Relaxed structures: NbMoWReSe8

Biaxial strain was applied to NbMoWReSe8 in the (010) plane. Positive strain is tensile. Indices refer to the conventional cell of the ordered crystal (Pmm2). The atoms and the rest of the lattice relaxed, so that the only stress is the imposed one.

NbMoWReSe8 (Pmm2), relaxed in rVV10:
{"group": "Pmm2", "cell": {"a": 3.412, "b": 12.818, "c": 5.879}, "sites": [["Mo", "1a", 0, 0, 0.1753], ["Nb", "1d", 0.5, 0.5, 0.3302], ["Re", "1c", 0.5, 0, 0.6589], ["Se", "2g", 0, 0.1266, 0.8306], ["Se", "2g", 0, 0.3662, 0.1632], ["Se", "2h", 0.5, 0.1315, 0.3346], ["Se", "2h", 0.5, 0.3691, 0.6712], ["W", "1b", 0, 0.5, 0.8365]]}

NbMoWReSe8 (Pmm2), -0.75% biaxial strain in the (010) plane, relaxed in r2SCAN+D3(BJ):
{"group": "Pmm2", "cell": {"a": 3.337, "b": 12.689, "c": 5.74}, "sites": [["Mo", "1a", 0, 0, 0.1754], ["Nb", "1d", 0.5, 0.5, 0.3303], ["Re", "1c", 0.5, 0, 0.6587], ["Se", "2g", 0, 0.1259, 0.8303], ["Se", "2g", 0, 0.3666, 0.1632], ["Se", "2h", 0.5, 0.131, 0.3347], ["Se", "2h", 0.5, 0.3696, 0.6714], ["W", "1b", 0, 0.5, 0.8364]]}

NbMoWReSe8 (Pmm2), -0.75% biaxial strain in the (010) plane, relaxed in rVV10:
{"group": "Pmm2", "cell": {"a": 3.386, "b": 12.855, "c": 5.836}, "sites": [["Mo", "1a", 0, 0, 0.177], ["Nb", "1d", 0.5, 0.5, 0.3303], ["Re", "1c", 0.5, 0, 0.6571], ["Se", "2g", 0, 0.1269, 0.8311], ["Se", "2g", 0, 0.3658, 0.1633], ["Se", "2h", 0.5, 0.1325, 0.3342], ["Se", "2h", 0.5, 0.3687, 0.671], ["W", "1b", 0, 0.5, 0.8364]]}

NbMoWReSe8 (Pmm2), -0.75% biaxial strain in the (010) plane, relaxed in HSE06+D3(BJ):
{"group": "Pmm2", "cell": {"a": 3.249, "b": 12.161, "c": 5.611}, "sites": [["Mo", "1a", 0, 0, 0.1706], ["Nb", "1d", 0.5, 0.5, 0.3319], ["Re", "1c", 0.5, 0, 0.6634], ["Se", "2g", 0, 0.1344, 0.8316], ["Se", "2g", 0, 0.3604, 0.1629], ["Se", "2h", 0.5, 0.1368, 0.335], ["Se", "2h", 0.5, 0.363, 0.6703], ["W", "1b", 0, 0.5, 0.8345]]}

NbMoWReSe8 (Pmm2), +0.75% biaxial strain in the (010) plane, relaxed in r2SCAN+D3(BJ):
{"group": "Pmm2", "cell": {"a": 3.387, "b": 12.641, "c": 5.827}, "sites": [["Mo", "1a", 0, 0, 0.1728], ["Nb", "1d", 0.5, 0.5, 0.3299], ["Re", "1c", 0.5, 0, 0.6613], ["Se", "2g", 0, 0.125, 0.8295], ["Se", "2g", 0, 0.3675, 0.1629], ["Se", "2h", 0.5, 0.1293, 0.3353], ["Se", "2h", 0.5, 0.3706, 0.6719], ["W", "1b", 0, 0.5, 0.8368]]}

NbMoWReSe8 (Pmm2), +0.75% biaxial strain in the (010) plane, relaxed in rVV10:
{"group": "Pmm2", "cell": {"a": 3.437, "b": 12.778, "c": 5.924}, "sites": [["Mo", "1a", 0, 0, 0.1739], ["Nb", "1d", 0.5, 0.5, 0.3301], ["Re", "1c", 0.5, 0, 0.6603], ["Se", "2g", 0, 0.1264, 0.8302], ["Se", "2g", 0, 0.3665, 0.163], ["Se", "2h", 0.5, 0.1308, 0.335], ["Se", "2h", 0.5, 0.3694, 0.6714], ["W", "1b", 0, 0.5, 0.8366]]}

NbMoWReSe8 (Pmm2), +0.75% biaxial strain in the (010) plane, relaxed in HSE06+D3(BJ):
{"group": "Pmm2", "cell": {"a": 3.299, "b": 12.137, "c": 5.695}, "sites": [["Mo", "1a", 0, 0, 0.1713], ["Nb", "1d", 0.5, 0.5, 0.3316], ["Re", "1c", 0.5, 0, 0.6625], ["Se", "2g", 0, 0.1322, 0.8308], ["Se", "2g", 0, 0.3618, 0.1629], ["Se", "2h", 0.5, 0.1354, 0.3351], ["Se", "2h", 0.5, 0.3644, 0.6708], ["W", "1b", 0, 0.5, 0.8352]]}

NbMoWReSe8 (Pmm2), +1.5% biaxial strain in the (010) plane, relaxed in r2SCAN+D3(BJ):
{"group": "Pmm2", "cell": {"a": 3.412, "b": 12.62, "c": 5.871}, "sites": [["Mo", "1a", 0, 0, 0.1721], ["Nb", "1d", 0.5, 0.5, 0.3297], ["Re", "1c", 0.5, 0, 0.6621], ["Se", "2g", 0, 0.1246, 0.8292], ["Se", "2g", 0, 0.368, 0.1627], ["Se", "2h", 0.5, 0.1286, 0.3356], ["Se", "2h", 0.5, 0.3711, 0.6721], ["W", "1b", 0, 0.5, 0.837]]}

NbMoWReSe8 (Pmm2), +1.5% biaxial strain in the (010) plane, relaxed in rVV10:
{"group": "Pmm2", "cell": {"a": 3.463, "b": 12.745, "c": 5.968}, "sites": [["Mo", "1a", 0, 0, 0.1729], ["Nb", "1d", 0.5, 0.5, 0.3299], ["Re", "1c", 0.5, 0, 0.6614], ["Se", "2g", 0, 0.1261, 0.8299], ["Se", "2g", 0, 0.3669, 0.1628], ["Se", "2h", 0.5, 0.1301, 0.3353], ["Se", "2h", 0.5, 0.3698, 0.6716], ["W", "1b", 0, 0.5, 0.8367]]}

NbMoWReSe8 (Pmm2), +1.5% biaxial strain in the (010) plane, relaxed in HSE06+D3(BJ):
{"group": "Pmm2", "cell": {"a": 3.323, "b": 12.127, "c": 5.738}, "sites": [["Mo", "1a", 0, 0, 0.1713], ["Nb", "1d", 0.5, 0.5, 0.3313], ["Re", "1c", 0.5, 0, 0.6627], ["Se", "2g", 0, 0.1313, 0.8305], ["Se", "2g", 0, 0.3624, 0.1628], ["Se", "2h", 0.5, 0.1346, 0.3353], ["Se", "2h", 0.5, 0.365, 0.671], ["W", "1b", 0, 0.5, 0.8354]]}

NbMoWReSe8 (Pmm2), +1.5% biaxial strain in the (010) plane, other dimensions held, relaxed in r2SCAN+D3(BJ):
{"group": "Pmm2", "cell": {"a": 3.412, "b": 12.665, "c": 5.871}, "sites": [["Mo", "1a", 0, 0, 0.1722], ["Nb", "1d", 0.5, 0.5, 0.3296], ["Re", "1c", 0.5, 0, 0.662], ["Se", "2g", 0, 0.1241, 0.8292], ["Se", "2g", 0, 0.3684, 0.1627], ["Se", "2h", 0.5, 0.1282, 0.3356], ["Se", "2h", 0.5, 0.3715, 0.6721], ["W", "1b", 0, 0.5, 0.8371]]}

NbMoWReSe8 (Pmm2), +1.5% biaxial strain in the (010) plane, other dimensions held, relaxed in rVV10:
{"group": "Pmm2", "cell": {"a": 3.463, "b": 12.817, "c": 5.968}, "sites": [["Mo", "1a", 0, 0, 0.173], ["Nb", "1d", 0.5, 0.5, 0.3299], ["Re", "1c", 0.5, 0, 0.6611], ["Se", "2g", 0, 0.1253, 0.8298], ["Se", "2g", 0, 0.3675, 0.1629], ["Se", "2h", 0.5, 0.1295, 0.3352], ["Se", "2h", 0.5, 0.3704, 0.6717], ["W", "1b", 0, 0.5, 0.8369]]}

NbMoWReSe8 (Pmm2), +1.5% biaxial strain in the (010) plane, other dimensions held, relaxed in HSE06+D3(BJ):
{"group": "Pmm2", "cell": {"a": 3.323, "b": 12.151, "c": 5.738}, "sites": [["Mo", "1a", 0, 0, 0.1718], ["Nb", "1d", 0.5, 0.5, 0.3312], ["Re", "1c", 0.5, 0, 0.6624], ["Se", "2g", 0, 0.1309, 0.8306], ["Se", "2g", 0, 0.3626, 0.1627], ["Se", "2h", 0.5, 0.1344, 0.3353], ["Se", "2h", 0.5, 0.3653, 0.6709], ["W", "1b", 0, 0.5, 0.8354]]}
